Orthorhombic Mn2VCr3W2O16 from first principles

This crystal was built from MnCr2WO8 (Cmmm) by replacing 25% of the Cr by V in an ordered pattern.

How was it computed?
The geometry is from r2SCAN (VASP, 520 eV cutoff) under symmetry constraints. Values from PBEsol (VASP) follow a separate relaxation.

Computing times, on virtual CPUs of a shared Intel Xeon server
Method | k-points | One run
r2SCAN (VASP) | 5×5×5 | not given
r2SCAN (GPAW) | 5×5×5 | 51 min on 8 CPUs
PBEsol (VASP) | 5×5×5 | not given
r2SCAN-L (VASP) | 5×5×5 | not given
HSE06 (VASP) | 3×3×3 | not given
One run is the wall time to compute the 24-atom cell from scratch, at fixed geometry with those k-points, plus any analysis of its bands, orbitals and charges, which differs between methods.

r2SCAN tends to overstate a metal's moments. r2SCAN often misses the gap of magnetic compounds like this one. The formation energy's elemental references include antiferromagnetic fcc Mn. The density of states is a broadened average over interpolated bands, and can be 20% or more from the value at the Fermi level itself. Bulk Mn2VCr3W2O16 was computed with parallel spins. At its relaxed geometry under PBEsol, one antiparallel start ends about 60 meV per magnetic atom lower, so the moment, gap and stability given are not the ground state's. That test may not hold for r2SCAN, which finds much larger moments. A review of the runs doubts the density of states from r2SCAN (VASP), as the average over energy may be far from the value at the Fermi level itself, and can even change the other way.

Where are the atoms?
data_Mn2VCr3W2O16
_symmetry_space_group_name_H-M 'Imm2'
_symmetry_Int_Tables_number 44
_cell_length_a 6.402
_cell_length_b 6.496
_cell_length_c 11.897
_cell_angle_alpha 90
_cell_angle_beta 90
_cell_angle_gamma 90
loop_
_atom_site_label
_atom_site_fract_x
_atom_site_fract_y
_atom_site_fract_z
O1 0.311 0 0.9949
O2 0.2983 0 0.5007
O3 0.3028 0 0.7533
O4 0.2996 0 0.2515
O5 0 0.2049 0.3644
O6 0 0.1928 0.8742
O7 0 0.1921 0.1245
O8 0 0.2005 0.6351
V1 0 0.5 0.3821
Cr1 0.5 0 0.3803
Cr2 0 0.5 0.1221
Cr3 0.5 0 0.1265
Mn1 0 0 0.9969
Mn2 0 0 0.4991
W1 0 0 0.7489
W2 0 0 0.2469

What does the calculation predict?
Property | r2SCAN | PBEsol
Formation energy (eV/atom) | −2.312 | −2.056
Spin moment per atom (μB) | 0.71 | 0.65
Volume per atom (Å³) | 10.31 | 10.02
Density of states within 0.4 eV of E_F (states/eV per atom) | 0.22 | 0.48

It has no band gap in r2SCAN, and the states at the Fermi level are mainly Cr d, Mn d and V d. PBEsol+DMFT in the program w2dynamics has no result, as its self-consistent loop didn't settle.

What is known of its stability?
At 0 K, the machine-learned potential SevenNet-l3i5 finds it unstable, with imaginary vibration at the zone centre (down to 53i cm⁻¹). Its r2SCAN energy of mixing from MnCr2WO8 and MnV2WO8 in the Cmmm structure is −10 meV/atom.